Ca2CdP2 (P3m1)

Ca2CdP2 was modelled from Mg2CdP2 (P3m1; itself a constructed crystal) by replacing Mg by Ca.

r2SCAN: meta-GGA DFT (VASP), gave the structure
HSE06: hybrid DFT (Quantum ESPRESSO), at the r2SCAN geometry

Computing times, on virtual CPUs of a shared Intel Xeon server
Method | k-points | One run
r2SCAN (VASP) | 7×7×4 | not given
SCAN (GPAW) | 7×7×4 | 88 s on 2 CPUs
TASK (GPAW) | 7×7×4 | 2 min on 2 CPUs
r2SCANh (VASP) | 4×4×2 | not given
HSE06 (Quantum ESPRESSO) | 4×4×2 | not given
One run is the wall time to compute the 5-atom cell from scratch, at fixed geometry with those k-points, plus any analysis of its bands, orbitals and charges, which differs between methods.

The formation energy's elemental references include orthorhombic P. For the thermal conductivity, force constants were fitted to randomly displaced supercells, with k-meshes of their own, for the phonons' Boltzmann equation with three-phonon, four-phonon and isotope scattering. The crystal is perfect, ordered and at its 0 K volume, and conduction and scattering by electrons are left out. With r2SCAN or PBEsol, half of about 90 measured crystals came within a fifth and nine in ten within a factor of 2, not counting the softest and most anharmonic, for which no value is given. Heat that tunnels between modes is added, by Wigner's formula. Where no program gave Born charges under r2SCAN, PBEsol's were used, which in eleven tests changed a value by up to 4%. A random alloy can conduct several times less than an ordered one, and tens of times less if its masses differ widely. A learned potential lacks long-range dipole forces, and is typically 10 to 25% from DFT.

The crystal is trigonal (P3m1). Its primitive cell in fractional coordinates:
a, b, c = 4.45, 4.45, 7.101 Å; α, β, γ = 90°, 90°, 120°
Ca 0 0 0.995
Ca 0.3333 0.6667 0.3632
P 0 0 0.5936
P 0.6667 0.3333 0.1237
Cd 0.6667 0.3333 0.715

Band gap (eV): r2SCAN gives 1.23, HSE06 gives 1.43
Formation energy (eV/atom): r2SCAN gives −1.038
Volume per atom (Å³): r2SCAN gives 24.35
Mean lattice thermal conductivity at 300 K (W/(m K)): r2SCAN gives 2.18

In r2SCAN the gap is direct; the valence edge is mainly P p; the conduction edge is mainly Cd s and P s. All-electron LDA in the program FLEUR disagrees on the band gap, giving 0.68 eV. Local-orbital PBEsol+D3 in the program PySCF disagrees on the band gap, giving 0.77 eV.

A sample of this composition has been made, with a cell that fits Cmc21 (Wang et al., 2011).

At 0 K, r2SCAN finds no imaginary vibration at the zone centre.